Crystal record: Ba2TiMnSb4 (I-4m2)

The starting structure is that of BaMnSb2 (I4/mmm), with 1/2 of the Mn replaced by Ti in one ordered arrangement.

The DFT code relaxed the cell in PBE, with the DFT code's soft PAW datasets, plane waves to 420 eV, Gaussian smearing of 0.1 eV. A copy was also relaxed with the machine-learned potential PET-OMat-S.

Computing times, on virtual CPUs of a shared Intel Xeon (Granite Rapids) server
Method | k-points | One run
PBE | 8×8×8 | 90 s on 6 CPUs
r2SCAN | 8×8×8 | 10 min on 2 CPUs
PET-OMat-S | n/a | under 1 s on 1 CPU
One run is the wall time to compute the 8-atom cell from scratch, at fixed geometry with those k-points, plus any analysis of its bands, orbitals and charges, which differs between methods.

PBE: This metal's phonons change too much with the k-mesh or smearing to give. The formation energy's elemental references include antiferromagnetic fcc Mn. Bulk Ba2TiMnSb4 was computed with parallel spins. At its relaxed geometry under PBE, one antiparallel start ends within 15 meV per magnetic atom, so the true order is left open.

The crystal is tetragonal, I-4m2 (No. 119), with a = 4.449 Å, c = 24.889 Å. Its sites are Ti 2c (0, 1/2, 1/4); Mn 2d (1/2, 0, 1/4); Sb 4e (0, 0, 0.3156), 4f (1/2, 0, 0.0003); Ba 4e (0, 0, 0.1120).

At 0 K, PBE finds it unstable, with imaginary vibration at the zone centre (down to 100i cm⁻¹).

Formation energy (eV/atom): PET-OMat-S gives −0.584
Volume per atom (Å³): PET-OMat-S gives 30.96